Relaxed structures: SrCuSe2

Biaxial strain was applied to SrCuSe2 in the (001) plane. Positive strain is tensile. Indices refer to the conventional cell of the ordered crystal (Cmcm). The atoms and the rest of the lattice relaxed, so that the only stress is the imposed one.

SrCuSe2 (Cmcm), relaxed in r2SCAN (VASP):
{"group": "Cmcm", "cell": {"a": 4.286, "b": 20.442, "c": 4.793}, "sites": [["Cu", "4c", 0, 0.4314, 0.75], ["Se", "4c", 0, 0.317, 0.75], ["Se", "4c", 0, 0.4535, 0.25], ["Sr", "4c", 0, 0.1635, 0.75]]}

SrCuSe2 (Cmcm), relaxed in PBEsol (GPAW):
{"group": "Cmcm", "cell": {"a": 4.227, "b": 20.293, "c": 4.737}, "sites": [["Cu", "4c", 0, 0.4301, 0.75], ["Se", "4c", 0, 0.3156, 0.75], ["Se", "4c", 0, 0.4542, 0.25], ["Sr", "4c", 0, 0.163, 0.75]]}

SrCuSe2 (Cmcm), -2.4% biaxial strain in the (001) plane, relaxed in r2SCAN (VASP):
{"group": "Cmcm", "cell": {"a": 4.184, "b": 19.952, "c": 4.849}, "sites": [["Cu", "4c", 0, 0.4312, 0.75], ["Se", "4c", 0, 0.3159, 0.75], ["Se", "4c", 0, 0.4529, 0.25], ["Sr", "4c", 0, 0.1638, 0.75]]}

SrCuSe2 (Cmcm), -2.4% biaxial strain in the (001) plane, relaxed in PBEsol (GPAW):
{"group": "Cmcm", "cell": {"a": 4.124, "b": 19.806, "c": 4.793}, "sites": [["Cu", "4c", 0, 0.4299, 0.75], ["Se", "4c", 0, 0.3144, 0.75], ["Se", "4c", 0, 0.4535, 0.25], ["Sr", "4c", 0, 0.1633, 0.75]]}

SrCuSe2 (Cmcm), -1.2% biaxial strain in the (001) plane, relaxed in r2SCAN (VASP):
{"group": "Cmcm", "cell": {"a": 4.235, "b": 20.198, "c": 4.82}, "sites": [["Cu", "4c", 0, 0.4312, 0.75], ["Se", "4c", 0, 0.3164, 0.75], ["Se", "4c", 0, 0.4533, 0.25], ["Sr", "4c", 0, 0.1636, 0.75]]}

SrCuSe2 (Cmcm), -1.2% biaxial strain in the (001) plane, relaxed in PBEsol (GPAW):
{"group": "Cmcm", "cell": {"a": 4.175, "b": 20.05, "c": 4.764}, "sites": [["Cu", "4c", 0, 0.4299, 0.75], ["Se", "4c", 0, 0.315, 0.75], ["Se", "4c", 0, 0.4539, 0.25], ["Sr", "4c", 0, 0.1631, 0.75]]}

SrCuSe2 (Cmcm), +1.2% biaxial strain in the (001) plane, relaxed in r2SCAN (VASP):
{"group": "Cmcm", "cell": {"a": 4.338, "b": 20.688, "c": 4.766}, "sites": [["Cu", "4c", 0, 0.4315, 0.75], ["Se", "4c", 0, 0.3177, 0.75], ["Se", "4c", 0, 0.4538, 0.25], ["Sr", "4c", 0, 0.1633, 0.75]]}

SrCuSe2 (Cmcm), +1.2% biaxial strain in the (001) plane, relaxed in PBEsol (GPAW):
{"group": "Cmcm", "cell": {"a": 4.276, "b": 20.537, "c": 4.712}, "sites": [["Cu", "4c", 0, 0.4302, 0.75], ["Se", "4c", 0, 0.3163, 0.75], ["Se", "4c", 0, 0.4545, 0.25], ["Sr", "4c", 0, 0.1629, 0.75]]}

SrCuSe2 (Cmcm), +2.4% biaxial strain in the (001) plane, relaxed in r2SCAN (VASP):
{"group": "Cmcm", "cell": {"a": 4.389, "b": 20.933, "c": 4.74}, "sites": [["Cu", "4c", 0, 0.4316, 0.75], ["Se", "4c", 0, 0.3183, 0.75], ["Se", "4c", 0, 0.4541, 0.25], ["Sr", "4c", 0, 0.1631, 0.75]]}

SrCuSe2 (Cmcm), +2.4% biaxial strain in the (001) plane, relaxed in PBEsol (GPAW):
{"group": "Cmcm", "cell": {"a": 4.327, "b": 20.78, "c": 4.688}, "sites": [["Cu", "4c", 0, 0.4304, 0.75], ["Se", "4c", 0, 0.3171, 0.75], ["Se", "4c", 0, 0.4547, 0.25], ["Sr", "4c", 0, 0.1627, 0.75]]}

SrCuSe2 (Cmcm), +2.4% biaxial strain in the (001) plane, other dimensions held, relaxed in r2SCAN (VASP):
{"group": "Cmcm", "cell": {"a": 4.389, "b": 20.933, "c": 4.792}, "sites": [["Cu", "4c", 0, 0.432, 0.75], ["Se", "4c", 0, 0.3188, 0.75], ["Se", "4c", 0, 0.4541, 0.25], ["Sr", "4c", 0, 0.163, 0.75]]}

SrCuSe2 (Cmcm), +2.4% biaxial strain in the (001) plane, other dimensions held, relaxed in PBEsol (GPAW):
{"group": "Cmcm", "cell": {"a": 4.327, "b": 20.78, "c": 4.737}, "sites": [["Cu", "4c", 0, 0.4308, 0.75], ["Se", "4c", 0, 0.3176, 0.75], ["Se", "4c", 0, 0.4547, 0.25], ["Sr", "4c", 0, 0.1626, 0.75]]}
